ZrNb3Si4 (Pmmm)

ZrNb3Si4 was derived from ZrTi3Si4 (Pmm2; itself made from TiSi by substitution) by replacing Ti by Ta, then replacing Ta by Nb.

Method
The geometry is from PBEsol (VASP, 450 eV cutoff) under symmetry constraints. Values from the machine-learned potential PET-OMat-S follow a separate relaxation.

Computing times, on virtual CPUs of a shared server
Method | k-points | One run
PBEsol (VASP) | 10×5×7 | 3 min on 1 CPU
rSCAN (VASP) | 10×5×7 | 4.3 min on 2 CPUs
PET-OMat-S | n/a | under 1 s on 1 CPU
One run is the wall time to compute the 8-atom cell from scratch, at fixed geometry with those k-points, plus any analysis of its bands, orbitals and charges, which differs between methods.

A machine-learned potential finds that this structure, once disturbed, distorts and gains at least 288 meV per atom. The density of states is a broadened average over interpolated bands, and can be 20% or more from the value at the Fermi level itself. In a related crystal, the density of states at E_F still moved on a denser k-mesh.

Structure
The crystal is orthorhombic (Pmmm). Its primitive cell in fractional coordinates:
a, b, c = 3.613, 7.579, 4.648 Å; α, β, γ = 90°, 90°, 90°
Si 0 0.7565 0.5508
Si 0 0.2435 0.5508
Si 0.5 0.2474 0.0508
Si 0.5 0.7526 0.0508
Nb 0 0.5 0.0508
Nb 0.5 0 0.5508
Nb 0 0 0.0508
Zr 0.5 0.5 0.5508

Properties
Property | Method and value
Formation energy (eV/atom) | PBEsol gives −0.454, PET-OMat-S gives −0.368
Volume per atom (Å³) | PBEsol gives 15.91, PET-OMat-S gives 16.55
Density of states at E_F (states/eV per atom) | PBEsol gives 0.50

It has no band gap in PBEsol, and the states at the Fermi level are mainly Nb d.

Stability
At 0 K, PET-OMat-S finds it unstable, with imaginary vibration at the zone centre (down to 91i cm⁻¹).